Magnetic moments of ZrWFe2Si2 (Pm)

The starting structure is that of ZrNbRu2Si2 (Pm), with Ru replaced by Fe, and Nb replaced by W.

VASP relaxed the atoms and the lattice in PBE, with PBE PAW potentials (Si, Fe_pv, Zr_sv, W_sv), a 520 eV cutoff, Gaussian smearing of 0.1 eV and 4×7×3 k-points along the computed cell's own vectors. The spins are collinear and spin–orbit coupling is left out, so no moment has an orbital part. An atom's moment is the part within a sphere round it, so the atoms' moments needn't add up to the cell's. In a test, such moments on V to Ni lay typically 0.2 to 0.4 μB from measured ordered moments. In a test, a search of spin orders like the one below ended with antiparallel spins for three in four known antiferromagnets, and with parallel ones for seven in eight ferromagnets.

Computing times, on virtual CPUs of a shared server
Method | k-points | Work | Runs | Total CPU time
PBE (VASP) | 4×7×3 | 1 cell of 18 atoms, relaxed | 7 | 17 h
A total includes any relaxation, mostly from another method's geometry, and further runs for band edges, spin states, other properties or references, whose cells and meshes can differ.

The PBE formation energy is against the pure elements, each relaxed by the same method, and has no fitted corrections. In a test on known compounds, such values lay typically 0.05 eV per atom from measured enthalpies, and over 0.18 in one case of ten. It doesn't show whether the crystal is stable against other compounds.

Property | Method and value
Net spin moment of the 18-atom cell | PBE gives 2.34 μB
Formation energy | PBE gives −0.490 eV/atom
Volume | PBE gives 13.80 Å³ per atom

In PBE the state given has antiparallel spins that don't cancel, and no gap or one of under 0.1 eV. Its spins started with sizes of 3 μB on Fe. The crystal was first relaxed from a start with parallel spins, and two other patterns of signs were then tried at that geometry. The first state is the one given. The nearest other had antiparallel spins that cancel, and lay within 1 meV per atom of Fe of it, above or below. So small a difference leaves the true order open. The relaxation kept the symmetry of the atoms and their starting spins. Any distortions of under 0.02 Å were then averaged out.

The crystal is monoclinic, Pm (No. 6), with a = 6.349 Å, b = 3.692 Å, c = 10.600 Å, β = 90.7°. These and the sites are of the conventional cell, and the computed one has 18 atoms.

Element | Site | Position | Spin moment in PBE (μB)
Si | 1a | 0.9835, 0, 0.3308 | 0.00
Si | 1a | 0.4923, 0, 0.8425 | −0.01
Si | 1a | 0.5057, 0, 0.1653 | 0.00
Si | 1a | 0.9885, 0, 0.6573 | −0.01
Si | 1b | 0.0257, 1/2, 0.0072 | −0.01
Si | 1b | 0.5213, 1/2, 0.5011 | 0.00
Fe | 1a | 0.7680, 0, 0.0053 | 1.56
Fe | 1a | 0.2586, 0, 0.4960 | 1.52
Fe | 1a | 0.6223, 0, 0.3775 | −0.54
Fe | 1a | 0.1189, 0, 0.8814 | 0.53
Fe | 1a | 0.1229, 0, 0.1234 | −0.25
Fe | 1a | 0.6162, 0, 0.6206 | −0.30
Zr | 1b | 0.2811, 1/2, 0.7087 | −0.06
Zr | 1b | 0.2838, 1/2, 0.2899 | −0.03
Zr | 1b | 0.7842, 1/2, 0.7922 | −0.04
W | 1b | 0.4257, 1/2, 0.0033 | 0.05
W | 1b | 0.9145, 1/2, 0.4944 | 0.04
W | 1b | 0.7870, 1/2, 0.2032 | −0.03